Computed properties of AlGa2B3N3As3 (P-62m)

This crystal was modelled from GaBNP (P-6m2; itself made from BN by substitution) by replacing P by As, then replacing 33.3% of the Ga by Al in an ordered pattern.

PBE+D3(BJ): plane-wave DFT (VASP), gave the structure
G0W0@PBE: many-body GW (VASP), at the PBE+D3(BJ) geometry
MACE-MPA-0+D3(BJ): machine-learned potential, relaxed for itself

Computing times, on virtual CPUs of a shared server
Method | k-points | One run
PBE+D3(BJ) (VASP) | 5×5×4 | not given
r2SCAN+rVV10 (VASP) | 5×5×4 | not given
HSE06@PBE (GPAW) | 3×3×2 | 2.7 min on 2 CPUs
G0W0@PBE (VASP) | 2×2×2 | not given
MACE-MPA-0+D3(BJ) | n/a | under 1 s on 1 CPU
One run is the wall time to compute the 12-atom cell from scratch, at fixed geometry with those k-points, plus any analysis of its bands, orbitals and charges, which differs between methods.

A machine-learned potential finds that this structure, once disturbed, distorts and gains at least 8 meV per atom. The G0W0@PBE gap is rough, as its k-mesh is coarse.

The crystal is hexagonal (P-62m). Its primitive cell in extended XYZ format, in Å:
12
Lattice="4.923 0 -2.8423 -4.923 0 -2.8423 0 6.7118 0" pbc="T T T"
B 4.923 0 -2.842
B -1.641 0 -2.842
B 1.641 0 -2.843
N -3.282 3.356 -1.935
N 0.035 3.356 -1.875
N 3.247 3.356 -1.875
As 1.641 0 -0.947
As 0 0 -3.79
As -1.641 0 -0.947
Al 1.641 3.356 -0.947
Ga 0 3.356 -3.79
Ga -1.641 3.356 -0.947

At 0 K, PBE+D3(BJ) finds it unstable, with imaginary vibration at the zone centre (down to 60i cm⁻¹). In PBE+D3(BJ) it is unstable against its elements.

Property | Method and value
Band gap (eV) | PBE+D3(BJ) gives 0.54, G0W0@PBE gives 0.74
Formation energy (eV/atom) | PBE+D3(BJ) gives 0.057, MACE-MPA-0+D3(BJ) gives −0.004
Volume per atom (Å³) | PBE+D3(BJ) gives 15.65, MACE-MPA-0+D3(BJ) gives 14.48
Bulk modulus (GPa) | PBE+D3(BJ) gives 77

In PBE+D3(BJ) the gap is indirect; the valence edge is mainly As p; the conduction edge is mainly B p.